Relaxed structures: Ti3Ni4

In Ti3Ni4, one Ni atom in 16 (14-fold site) was replaced by Na or Rh. All runs used one cell of 28 atoms, in which the atoms and the lattice relaxed.

Ti3Ni4 (R-3), relaxed in r2SCAN+rVV10:
{"group": "R-3", "cell": {"a": 11.122, "c": 4.991}, "sites": [["Ni", "3a", 0, 0, 0], ["Ni", "3b", 0, 0, 0.5], ["Ni", "18f", 0.0524, 0.2646, 0.707], ["Ti", "18f", 0.0428, 0.2194, 0.218]]}

Na substituting for Ni (14-fold site) in Ti3Ni4 (R-3), 1 in 16, relaxed in r2SCAN:
{"group": "R-3", "cell": {"a": 11.21, "c": 10.197}, "sites": [["Na", "3b", 0, 0, 0.5], ["Ni", "3a", 0, 0, 0], ["Ni", "6c", 0, 0, 0.2412], ["Ni", "18f", 0.0522, 0.2654, 0.3991], ["Ni", "18f", 0.0535, 0.264, 0.8988], ["Ti", "18f", 0.0447, 0.2217, 0.1454], ["Ti", "18f", 0.0456, 0.2284, 0.6515]]}

Na substituting for Ni (14-fold site) in Ti3Ni4 (R-3), 1 in 16, relaxed in PBEsol:
{"group": "R-3", "cell": {"a": 11.159, "c": 10.135}, "sites": [["Na", "3b", 0, 0, 0.5], ["Ni", "3a", 0, 0, 0], ["Ni", "6c", 0, 0, 0.2416], ["Ni", "18f", 0.0525, 0.2657, 0.3992], ["Ni", "18f", 0.0537, 0.2641, 0.8991], ["Ti", "18f", 0.0449, 0.2216, 0.1454], ["Ti", "18f", 0.0459, 0.2282, 0.6513]]}

Na substituting for Ni (14-fold site) in Ti3Ni4 (R-3), 1 in 16, relaxed in r2SCAN+rVV10:
{"group": "R-3", "cell": {"a": 11.174, "c": 10.163}, "sites": [["Na", "3b", 0, 0, 0.5], ["Ni", "3a", 0, 0, 0], ["Ni", "6c", 0, 0, 0.2417], ["Ni", "18f", 0.0521, 0.2651, 0.399], ["Ni", "18f", 0.0534, 0.2637, 0.8988], ["Ti", "18f", 0.0447, 0.2215, 0.1452], ["Ti", "18f", 0.0456, 0.2281, 0.651]]}

Rh substituting for Ni (14-fold site) in Ti3Ni4 (R-3), 1 in 16, relaxed in r2SCAN:
{"group": "R-3", "cell": {"a": 11.159, "c": 10.077}, "sites": [["Ni", "3a", 0, 0, 0], ["Ni", "6c", 0, 0, 0.2387], ["Ni", "18f", 0.0519, 0.263, 0.8965], ["Ni", "18f", 0.0528, 0.2665, 0.3968], ["Rh", "3b", 0, 0, 0.5], ["Ti", "18f", 0.0428, 0.2181, 0.6419], ["Ti", "18f", 0.0431, 0.2218, 0.1414]]}

Rh substituting for Ni (14-fold site) in Ti3Ni4 (R-3), 1 in 16, relaxed in PBEsol:
{"group": "R-3", "cell": {"a": 11.106, "c": 10.02}, "sites": [["Ni", "3a", 0, 0, 0], ["Ni", "6c", 0, 0, 0.2391], ["Ni", "18f", 0.0522, 0.2633, 0.8966], ["Ni", "18f", 0.053, 0.2663, 0.3971], ["Rh", "3b", 0, 0, 0.5], ["Ti", "18f", 0.0431, 0.2182, 0.6422], ["Ti", "18f", 0.0434, 0.2219, 0.1413]]}

Rh substituting for Ni (14-fold site) in Ti3Ni4 (R-3), 1 in 16, relaxed in r2SCAN+rVV10:
{"group": "R-3", "cell": {"a": 11.121, "c": 10.048}, "sites": [["Ni", "3a", 0, 0, 0], ["Ni", "6c", 0, 0, 0.2388], ["Ni", "18f", 0.0519, 0.2626, 0.8966], ["Ni", "18f", 0.0527, 0.2663, 0.3968], ["Rh", "3b", 0, 0, 0.5], ["Ti", "18f", 0.0429, 0.2181, 0.6419], ["Ti", "18f", 0.0432, 0.2218, 0.1414]]}
